Crystal record: Mn3CoF8 (P-4)

The starting structure is that of MnF2 (P-42m), with the Mn on one of its sites replaced by Co.

Method
VASP relaxed the atoms and the lattice in PBE+U, with PBE PAW potentials (F, Mn_pv, Co), a 520 eV cutoff, Gaussian smearing of 0.05 eV, U = 3.9 eV on Mn d, U = 3.32 eV on Co d and 4×4×2 k-points along the computed cell's own vectors. r2SCAN was run once at that geometry, with no U, from the same starting spins. The spins are collinear and spin–orbit coupling is left out, so no moment has an orbital part. An atom's moment is the part within a sphere round it, so the atoms' moments needn't add up to the cell's. In a test, such moments on V to Ni lay typically 0.2 to 0.4 μB from measured ordered moments. In a test, a search of spin orders like the one below ended with antiparallel spins for three in four known antiferromagnets, and with parallel ones for seven in eight ferromagnets.

Computing times, on virtual CPUs of a shared Intel Xeon server
Method | k-points | Work | Runs | Total CPU time
PBE+U (VASP) | 4×4×2 | 1 cell of 24 atoms, relaxed | 8 | 4 h
r2SCAN (VASP) | 4×4×2 | 1 cell of 24 atoms, fixed geometry | 1 | 87 min
A total includes any relaxation, mostly from another method's geometry, and further runs for band edges, spin states, other properties or references, whose cells and meshes can differ.

The relaxed crystal lies within 0.1 Å of the higher symmetry P-43m. In a test of crystals so near a higher symmetry, about one in twenty had stopped over 1 meV per atom short of its minimum. The PBE+U formation energy is against the pure elements, each relaxed by the same method but with no U on Mn or Co. It includes the fitted corrections of Wang et al. (2021) that the Materials Project uses: −0.462 eV for each F, −1.668 eV for each Mn and −1.638 eV for each Co. In a test on known compounds, such values lay typically 0.05 eV per atom from measured enthalpies, and over 0.18 in one case of ten. It doesn't show whether the crystal is stable against other compounds.

Structure
The crystal is tetragonal (P-4). Its 24-atom cell in extended XYZ format, in Å:
24
Lattice="5.2443 0 0 0 5.2443 0 0 0 10.4883" pbc="T T T"
F 1.482 3.791 4.101
F 3.763 1.453 4.101
F 4.12 4.098 3.75
F 1.124 1.146 3.75
F 3.791 3.763 1.143
F 4.098 1.124 1.494
F 1.146 4.12 1.494
F 1.453 1.482 1.143
F 1.482 3.791 9.345
F 3.763 1.453 9.345
F 4.12 4.098 8.994
F 1.124 1.146 8.994
F 3.791 3.763 6.387
F 4.098 1.124 6.739
F 1.146 4.12 6.739
F 1.453 1.482 6.387
Mn 0 0 0
Mn 0 2.622 2.608
Mn 2.622 0 2.636
Mn 0 0 5.244
Mn 0 2.622 7.852
Mn 2.622 0 7.88
Co 2.622 2.622 0
Co 2.622 2.622 5.244

Spin moments in μB, in the same order of atoms:
PBE+U: 0.02 0.02 −0.01 −0.01 −0.02 0.01 0.01 −0.02 −0.02 −0.02 0.01 0.01 0.02 −0.01 −0.01 0.02 4.70 4.69 −4.69 −4.70 −4.69 4.69 −2.78 2.78
r2SCAN: 0.02 0.02 −0.01 −0.01 −0.02 0.01 0.01 −0.02 −0.02 −0.02 0.01 0.01 0.02 −0.01 −0.01 0.02 4.64 4.64 −4.64 −4.64 −4.64 4.64 −2.75 2.75

Results
Net spin moment of the 24-atom cell: PBE+U gives 0.00 μB, r2SCAN gives 0.00 μB
Formation energy: PBE+U gives −2.777 eV/atom
Volume: PBE+U gives 12.02 Å³ per atom

In PBE+U the state given has antiparallel spins that cancel, and a gap at the computed k-points. Its spins started with sizes of 5 μB on Mn and 4 μB on Co. The cell was doubled to hold this order. The crystal was first relaxed from a start with parallel spins, and two other patterns of signs were then tried at that geometry. The lower lay 11 meV per atom of Co or Mn below the first state, so it was relaxed in its turn and is the one given. The first had parallel spins, with a net moment of 36.00 μB for this cell. An order that wasn't tried may lie lower. The relaxation kept the symmetry of the atoms and their starting spins. Any distortions of under 0.02 Å were then averaged out. The crystal started in the space group P-42m and ended in P-4. That change may belong to this one state at 0 K, and need not be seen in a sample.